Mg2Ge3ZnO6 (Pm)

Mg2Ge3ZnO6 was built from Mg2Sn3ZnO6 (Pm; itself made from SnO by substitution) by replacing Sn by Ge.

Structure relaxed by r2SCAN+rVV10 in the program VASP. Also run on that structure: the hybrid HSE06 (VASP) and r2SCAN-L (VASP). Relaxed separately: rev-vdW-DF2 (VASP).

Computing times, on virtual CPUs of a shared Intel Xeon server
Method | k-points | One run
r2SCAN+rVV10 (VASP) | 6×9×3 | 4.8 min on 8 CPUs
rev-vdW-DF2 (VASP) | 6×9×3 | 2.3 min on 6 CPUs
r2SCAN-L (VASP) | 6×9×3 | 5.7 min on 2 CPUs
r2SCAN (VASP) | 6×9×3 | 7.7 min on 2 CPUs
TPSSh (VASP) | 4×5×2 | 14 min on 16 CPUs
HSE06 (VASP) | 4×5×2 | 14 min on 16 CPUs
HSE06+BSE (VASP) | 6×9×3 | 31 min on 16 CPUs
One run is the wall time to compute the 12-atom cell from scratch, at fixed geometry with those k-points, plus any analysis of its bands, orbitals and charges, which differs between methods. The time of a method with +BSE in its name includes its semilocal bands and screening, but not the run whose gap it borrows.

A machine-learned potential finds that this structure, once disturbed, distorts and gains at least 101 meV per atom. Optical values are for the mean permittivity over polarisations, from direct transitions, broadened by 0.1 eV or more, and lack excitons, local fields and phonons. They have a k-mesh of their own (10×14×4), which can leave them a few per cent off. For HSE06 they come from the transitions of r2SCAN+rVV10, all moved by the difference between the direct gaps, which can jump by a few tenths of an eV where that gap changes its k-point or its bands. The onset of absorption is not the band gap. In tests on known crystals, it was typically 23% too low in PBEsol and 8% too low in r2SCAN, but 9% too high with the hybrid HSE06. In tests on transparent crystals, the index at 589 nm was typically 11% too high in PBEsol and 6% too high in r2SCAN, and 3 or 4% off with the hybrid HSE06. In tests on known crystals, the index and extinction at 193 nm were typically 0.1 off, and at times 0.6. A method whose gap is too narrow can find absorption in a crystal that is really transparent at that wavelength. r2SCAN-L is an orbital-free form of r2SCAN, which takes the density's Laplacian in place of the kinetic energy density. r2SCAN-L typically makes a semiconductor's gap 0.8 eV too narrow.

Property | r2SCAN+rVV10 | HSE06 | rev-vdW-DF2 | r2SCAN-L
Band gap (eV) | 1.37 | 2.02 | 1.18 | 1.30
Formation energy (eV/atom) | −1.744 | n/a | −1.697 | n/a
Volume per atom (Å³) | 12.93 | n/a | 13.40 | n/a
Onset of strong absorption (10 per μm), in eV | 2.19 | 2.80 | 2.01 | 2.10
Reflectance at 589 nm (%) | 23.0 | 16.0 | 25.1 | 23.8
Refractive index at 589 nm | 2.82 | 2.33 | 2.81 | 2.81
Extinction coefficient at 193 nm | 1.27 | 0.91 | 1.42 | 1.39

In r2SCAN+rVV10 the gap is indirect. Excitons were added by the Bethe-Salpeter equation (HSE06+BSE, in VASP), on r2SCAN bands moved rigidly to the gap of HSE06. In tests, such excitons' binding energies lay 10 to 90% above those of published calculations. The ions are held still. In a polar crystal their screening weakens the real binding, at times severalfold if it is well under 1 eV. HSE06's gap is often 1 to 3 eV too narrow in a wide-gap crystal, and about 1 eV in a thin film, which puts the excitons too low by as much, and an index up to 15% too high. In HSE06+BSE, the lowest direct exciton's binding energy is 0.53 eV, the lowest bright exciton's energy is 2.07 eV and the onset of strong absorption is 1.97 eV. The binding energy counts from the smallest direct gap, and that exciton is bright.

Monoclinic, Pm (No. 6), with a = 4.637 Å, b = 3.089 Å, c = 10.878 Å, β = 95.3°
O 1b (0.769, 1/2, 0.1552), 1a (0.082, 0, 0.0146), 1b (0.400, 1/2, 0.4779), 1a (0.762, 0, 0.3483), 1b (0.102, 1/2, 0.8219), 1a (0.374, 0, 0.6705)
Mg 1b (0.840, 1/2, 0.9719), 1b (0.511, 1/2, 0.3052)
Zn 1a (0.682, 0, 0.5282)
Ge 1a (0.316, 0, 0.8835), 1a (0.998, 0, 0.2167), 1b (0.165, 1/2, 0.6060)

Mg has 4 O at 1.94 to 2.12 Å; Zn has 4 O at 2.03 to 2.20 Å; Ge has 4 O at 1.85 to 2.39 Å.